Trigonal BaSr3Pd2Au from first principles

BaSr3Pd2Au was modelled from Ca4Pd2Au (R-3m) by replacing Ca by Sr, then replacing 25% of the Sr by Ba in an ordered pattern.

How was it computed?
We optimised the atoms and lattice with plane-wave r2SCAN in VASP, keeping the symmetry. For comparison we relaxed it with PBEsol (GPAW) and the machine-learned potential PET-OMAD-S.

Computing times, on virtual CPUs of a shared AMD EPYC server
Method | k-points | One run
r2SCAN (VASP) | 9×9×9 | not given
r2SCAN (GPAW) | 9×9×9 | 37 min on 8 CPUs
PBEsol (GPAW) | 9×9×9 | 8.9 min on 8 CPUs
PET-OMAD-S | n/a | under 1 s on 1 CPU
One run is the wall time to compute the 7-atom cell from scratch, at fixed geometry with those k-points, plus any analysis of its bands, orbitals and charges, which differs between methods.

The density of states is a broadened average over interpolated bands, and can be 20% or more from the value at the Fermi level itself.

Where are the atoms?
The crystal is trigonal, R3m (No. 160, hexagonal axes), with a = 5.320 Å, c = 26.724 Å. Its sites are Ba 3a (0, 0, 0.1254); Sr 3a (0, 0, 0.8773), 3a (0, 0, 0.3727), 3a (0, 0, 0.6253); Pd 3a (0, 0, 0.2515), 3a (0, 0, 0.7498); Au 3a (0, 0, 0.9981).

What does the calculation predict?
Formation energy (eV/atom): r2SCAN gives −0.547, PBEsol gives −0.473, PET-OMAD-S gives −0.477
Volume per atom (Å³): r2SCAN gives 31.19, PBEsol gives 29.97, PET-OMAD-S gives 29.83
Bulk modulus (GPa): PET-OMAD-S gives 31
Density of states within 0.4 eV of E_F (states/eV per atom): r2SCAN gives 0.59, PBEsol gives 0.60

It has no band gap in r2SCAN.

What is known of its stability?
At 0 K, PET-OMAD-S finds no imaginary vibration in a supercell of 28 atoms. Its r2SCAN energy of mixing from Sr4Pd2Au and Ba4Pd2Au in the R-3m structure is +10 meV/atom.